Relaxed structures: La6AuAg

In La6AuAg, one Ag atom in 4 was replaced by Li, Cu or Pt. All runs used one cell of 32 atoms, in which the atoms and the lattice relaxed.

La6AuAg (C2/m), relaxed in PBEsol (our DFT code):
{"group": "C2/m", "cell": {"a": 7.478, "b": 7.475, "c": 9.217, "beta": 113.86}, "sites": [["Ag", "2a", 0, 0, 0], ["Au", "2b", 0, 0.5, 0], ["La", "4i", 0.2498, 0.5, 0.4998], ["La", "8j", 0.142, 0.25, 0.784]]}

Li substituting for Ag in La6AuAg (C2/m), 1 in 4, relaxed in PBEsol (our DFT code):
{"group": "C2/m", "cell": {"a": 14.885, "b": 14.963, "c": 9.254, "beta": 113.8}, "sites": [["Ag", "2b", 0, 0.5, 0], ["Ag", "4e", 0.25, 0.25, 0], ["Au", "4g", 0, 0.2434, 0], ["Au", "4i", 0.2429, 0, 0.0016], ["La", "4i", 0.1195, 0, 0.4767], ["La", "4i", 0.1217, 0.5, 0.4854], ["La", "8j", 0.0737, 0.126, 0.7798], ["La", "8j", 0.0738, 0.3752, 0.787], ["La", "8j", 0.12, 0.2509, 0.4783], ["La", "8j", 0.1814, 0.3757, 0.214], ["La", "8j", 0.1832, 0.1266, 0.219], ["Li", "2a", 0, 0, 0]]}

Li substituting for Ag in La6AuAg (C2/m), 1 in 4, relaxed in r2SCAN (our DFT code):
{"group": "C2/m", "cell": {"a": 15.211, "b": 15.4, "c": 9.422, "beta": 113.92}, "sites": [["Ag", "2b", 0, 0.5, 0], ["Ag", "4e", 0.25, 0.25, 0], ["Au", "4g", 0, 0.244, 0], ["Au", "4i", 0.2424, 0, 0.0009], ["La", "4i", 0.1176, 0, 0.468], ["La", "4i", 0.1183, 0.5, 0.473], ["La", "8j", 0.0753, 0.1261, 0.7835], ["La", "8j", 0.0758, 0.3753, 0.7907], ["La", "8j", 0.1173, 0.2514, 0.4676], ["La", "8j", 0.1815, 0.3757, 0.2107], ["La", "8j", 0.1835, 0.1266, 0.2155], ["Li", "2a", 0, 0, 0]]}

Li substituting for Ag in La6AuAg (C2/m), 1 in 4, relaxed in HSE06 (our DFT code):
{"group": "C2/m", "cell": {"a": 15.292, "b": 15.408, "c": 9.721, "beta": 113.25}, "sites": [["Ag", "2b", 0, 0.5, 0], ["Ag", "4e", 0.25, 0.25, 0], ["Au", "4g", 0, 0.2424, 0], ["Au", "4i", 0.2408, 0, 0.001], ["La", "4i", 0.1194, 0, 0.4737], ["La", "4i", 0.1196, 0.5, 0.4834], ["La", "8j", 0.0767, 0.1266, 0.7914], ["La", "8j", 0.0767, 0.3755, 0.7975], ["La", "8j", 0.119, 0.2521, 0.4753], ["La", "8j", 0.179, 0.3758, 0.2047], ["La", "8j", 0.1809, 0.1271, 0.2084], ["Li", "2a", 0, 0, 0]]}

Cu substituting for Ag in La6AuAg (C2/m), 1 in 4, relaxed in PBEsol (our DFT code):
{"group": "C2/m", "cell": {"a": 14.934, "b": 15.046, "c": 9.112, "beta": 114.26}, "sites": [["Ag", "2b", 0, 0.5, 0], ["Ag", "4e", 0.25, 0.25, 0], ["Au", "4g", 0, 0.2526, 0], ["Au", "4i", 0.2484, 0.5, 0], ["Cu", "2a", 0, 0, 0], ["La", "4i", 0.1296, 0.5, 0.5201], ["La", "4i", 0.1326, 0, 0.5333], ["La", "8j", 0.0661, 0.1226, 0.7897], ["La", "8j", 0.0684, 0.3748, 0.7827], ["La", "8j", 0.1318, 0.2505, 0.528], ["La", "8j", 0.1723, 0.122, 0.2122], ["La", "8j", 0.1767, 0.3744, 0.2162]]}

Cu substituting for Ag in La6AuAg (C2/m), 1 in 4, relaxed in r2SCAN (our DFT code):
{"group": "C2/m", "cell": {"a": 15.245, "b": 15.449, "c": 9.277, "beta": 114.28}, "sites": [["Ag", "2b", 0, 0.5, 0], ["Ag", "4e", 0.25, 0.25, 0], ["Au", "4g", 0, 0.2531, 0], ["Au", "4i", 0.2486, 0.5, 0.9992], ["Cu", "2a", 0, 0, 0], ["La", "4i", 0.1342, 0, 0.5415], ["La", "4i", 0.1347, 0.5, 0.5349], ["La", "8j", 0.0662, 0.1225, 0.7928], ["La", "8j", 0.0681, 0.3749, 0.7851], ["La", "8j", 0.1333, 0.2502, 0.5344], ["La", "8j", 0.1705, 0.1223, 0.2088], ["La", "8j", 0.1754, 0.3747, 0.2136]]}

Cu substituting for Ag in La6AuAg (C2/m), 1 in 4, relaxed in HSE06 (our DFT code):
{"group": "C2/m", "cell": {"a": 15.282, "b": 15.444, "c": 9.616, "beta": 113.48}, "sites": [["Ag", "2b", 0, 0.5, 0], ["Ag", "4e", 0.25, 0.25, 0], ["Au", "4g", 0, 0.2522, 0], ["Au", "4i", 0.2492, 0.5, 0.0004], ["Cu", "2a", 0, 0, 0], ["La", "4i", 0.1314, 0.5, 0.5247], ["La", "4i", 0.132, 0, 0.5312], ["La", "8j", 0.0687, 0.1225, 0.7985], ["La", "8j", 0.0706, 0.3751, 0.7922], ["La", "8j", 0.1314, 0.25, 0.5266], ["La", "8j", 0.1703, 0.1223, 0.2022], ["La", "8j", 0.1742, 0.3748, 0.2062]]}

Pt substituting for Ag in La6AuAg (C2/m), 1 in 4, relaxed in PBEsol (our DFT code):
{"group": "C2/m", "cell": {"a": 14.947, "b": 15.027, "c": 9.133, "beta": 114.23}, "sites": [["Ag", "2b", 0, 0.5, 0], ["Ag", "4e", 0.25, 0.25, 0], ["Au", "4g", 0, 0.2558, 0], ["Au", "4i", 0.2444, 0.5, 0.001], ["La", "4i", 0.126, 0.5, 0.5118], ["La", "4i", 0.1334, 0, 0.5351], ["La", "8j", 0.066, 0.1217, 0.7931], ["La", "8j", 0.0685, 0.3746, 0.7813], ["La", "8j", 0.1325, 0.2509, 0.5301], ["La", "8j", 0.1718, 0.1207, 0.2114], ["La", "8j", 0.1771, 0.3739, 0.2167], ["Pt", "2a", 0, 0, 0]]}

Pt substituting for Ag in La6AuAg (C2/m), 1 in 4, relaxed in r2SCAN (our DFT code):
{"group": "C2/m", "cell": {"a": 15.252, "b": 15.421, "c": 9.305, "beta": 114.11}, "sites": [["Ag", "2b", 0, 0.5, 0], ["Ag", "4e", 0.25, 0.25, 0], ["Au", "4g", 0, 0.2565, 0], ["Au", "4i", 0.2432, 0.5, 0.9984], ["La", "4i", 0.133, 0.5, 0.528], ["La", "4i", 0.1342, 0, 0.5404], ["La", "8j", 0.0663, 0.1209, 0.7964], ["La", "8j", 0.0681, 0.3745, 0.7831], ["La", "8j", 0.1345, 0.2495, 0.5374], ["La", "8j", 0.1698, 0.1209, 0.2079], ["La", "8j", 0.1756, 0.3743, 0.2131], ["Pt", "2a", 0, 0, 0]]}

Pt substituting for Ag in La6AuAg (C2/m), 1 in 4, relaxed in mBEEF (VASP):
{"group": "C2/m", "cell": {"a": 15.266, "b": 15.374, "c": 9.109, "beta": 114.96}, "sites": [["Ag", "2b", 0, 0.5, 0], ["Ag", "4e", 0.25, 0.25, 0], ["Au", "4g", 0, 0.2565, 0], ["Au", "4i", 0.2439, 0.5, 0.9985], ["La", "4i", 0.1356, 0, 0.552], ["La", "4i", 0.1388, 0.5, 0.55], ["La", "8j", 0.0654, 0.1204, 0.7951], ["La", "8j", 0.0665, 0.3741, 0.7828], ["La", "8j", 0.1347, 0.2495, 0.5426], ["La", "8j", 0.1685, 0.1211, 0.2088], ["La", "8j", 0.1761, 0.3748, 0.2168], ["Pt", "2a", 0, 0, 0]]}

Pt substituting for Ag in La6AuAg (C2/m), 1 in 4, relaxed in HSE06 (our DFT code):
{"group": "C2/m", "cell": {"a": 15.262, "b": 15.37, "c": 9.698, "beta": 113.16}, "sites": [["Ag", "2b", 0, 0.5, 0], ["Ag", "4e", 0.25, 0.25, 0], ["Au", "4g", 0, 0.2596, 0], ["Au", "4i", 0.2417, 0.5, 0], ["La", "4i", 0.1308, 0, 0.5341], ["La", "4i", 0.1325, 0.5, 0.5188], ["La", "8j", 0.069, 0.1204, 0.8079], ["La", "8j", 0.0716, 0.3745, 0.7912], ["La", "8j", 0.1303, 0.2486, 0.5218], ["La", "8j", 0.1691, 0.1208, 0.2009], ["La", "8j", 0.1754, 0.3745, 0.2076], ["Pt", "2a", 0, 0, 0]]}
